Crystal record: K2PbSnF6 (P4/mmm)

K2PbSnF6 was built from Cs2PbSnF6 (P4/mmm; itself made from CsPbI3 by substitution) by replacing Cs by K.

r2SCAN: meta-GGA DFT (VASP), gave the structure
HSE06@PBE: hybrid DFT (GPAW), at the r2SCAN geometry
PBEsol: plane-wave DFT (GPAW), relaxed for itself
SevenNet-0: machine-learned potential, relaxed for itself

Computing times, on virtual CPUs of a shared Intel Xeon server
Method | k-points | One run
r2SCAN (VASP) | 5×5×3 | not given
PBEsol (GPAW) | 5×5×3 | 2.1 min on 2 CPUs
mBJ (VASP) | 5×5×3 | not given
HSE06@PBE (GPAW) | 3×3×2 | 2.1 min on 2 CPUs
SevenNet-0 | n/a | under 1 s on 1 CPU
One run is the wall time to compute the 10-atom cell from scratch, at fixed geometry with those k-points, plus any analysis of its bands, orbitals and charges, which differs between methods.

A machine-learned potential finds that this structure, once disturbed, distorts and gains at least 87 meV per atom. Spin-orbit coupling is left out of the properties listed below, though the crystal holds Pb.

Tetragonal, P4/mmm (No. 123), with a = 4.729 Å, c = 9.428 Å
F 2f (0, 1/2, 0), 2g (0, 0, 0.244), 2e (0, 1/2, 1/2)
Sn 1a (0, 0, 0)
K 2h (1/2, 1/2, 0.241)
Pb 1b (0, 0, 1/2)

Sn has 6 F at 2.30 to 2.36 Å; Pb has 6 F at 2.36 to 2.41 Å.

Method | Band gap (eV) | Formation energy (eV/atom) | Volume per atom (Å³) | Harmonic-mean hole mass (m_e)
r2SCAN | 2.30 | −2.559 | 21.08 | 0.30
HSE06@PBE | 2.78 | n/a | n/a | n/a
PBEsol | 1.90 | −2.377 | 20.82 | 0.26
SevenNet-0 | n/a | −2.421 | 21.87 | n/a

In r2SCAN the gap is indirect; the valence edge is mainly F p and Sn s; the conduction edge is mainly Sn p and F p.

At 0 K, SevenNet-0 finds it unstable, with imaginary vibration at the zone centre (down to 150i cm⁻¹).